Computed properties of Ba4SiP (P4/mmm)

Ba4SiP was modelled from Ba4AsP (P4/mmm) by replacing As by Si.

How was it computed?
Our DFT code relaxed the cell in r2SCAN, with our DFT code's soft PAW datasets, plane waves to 500 eV, Gaussian smearing of 0.1 eV. A copy was also relaxed with the hybrid HSE06 (our DFT code).

Computing times, on virtual CPUs of a shared AMD EPYC server
Method | k-points | One run
r2SCAN (our DFT code) | 7×7×5 | 24 s on 1 CPU
r2SCAN+SOC (our DFT code) | 7×7×5 | 62 s on 1 CPU
HSE06 (our DFT code) | 6×6×4 | 41 s on 4 CPUs
One run is the wall time to compute the 6-atom cell from scratch, at fixed geometry with those k-points, plus any analysis of its bands, orbitals and charges, which differs between methods.

The formation energy's elemental references include orthorhombic P. The plasma energy is the unscreened one, from the bands' slopes on the Fermi surface, which was sampled on a fine grid of its own, and not on the k-mesh. It is not the plasmon's energy, which is shifted by transitions between bands. Among metals that have been measured, Drude fits to optical data mostly come within 10% of such values for simple and noble metals. They are up to about 40% lower for transition metals and their compounds, and lower still for strongly correlated ones. The mean over directions is a root mean square. The product ρλ of resistivity and mean free path follows from the Fermi surface alone, which was sampled on a fine grid of its own, and not on the k-mesh. It assumes one mean free path λ for all electrons, and gives neither ρ nor λ by itself. The smaller it is, the less resistivity a thin film's or wire's surfaces add. As a guide to real films it is rough: among metals that have been measured, fits to resistivity against thickness match it for some, and are larger for most, at times tenfold. The mean over directions is a harmonic one. HSE06 tends to make a metal's bands too wide and its moments too large, so a GGA is often nearer to measurement.

Where are the atoms?
{"space_group": "P4/mmm (No. 123)", "abc_angstrom": [5.55, 5.55, 7.823], "angles": [90, 90, 90], "sites": [["P", "1d", 0.5, 0.5, 0.5], ["Si", "1a", 0, 0, 0], ["Ba", "4i", 0, 0.5, 0.2553]]}

What does the calculation predict?
Formation energy (eV/atom): r2SCAN gives −0.727, HSE06 gives −0.652
Volume per atom (Å³): r2SCAN gives 40.16, HSE06 gives 40.06
Drude plasma energy (mean over directions), in eV: r2SCAN gives 2.00
Resistivity times mean free path, ρλ (mean over directions), in 10⁻¹⁶ Ω m²: r2SCAN gives 37.1

It has no band gap in r2SCAN, and the states at the Fermi level are mainly Ba d and Ba p. It has none in HSE06 either. GAM in the program VASP disagrees on the formation energy, giving −0.122 eV/atom. Local-orbital LDA in the program SIESTA disagrees on the volume per atom, giving 35.72 Å³.

What is known of its stability?
At 0 K, r2SCAN finds no imaginary vibration in a supercell of 48 atoms, though the machine-learned potential MACE-MPA-0 finds a vibration that is very soft or unstable.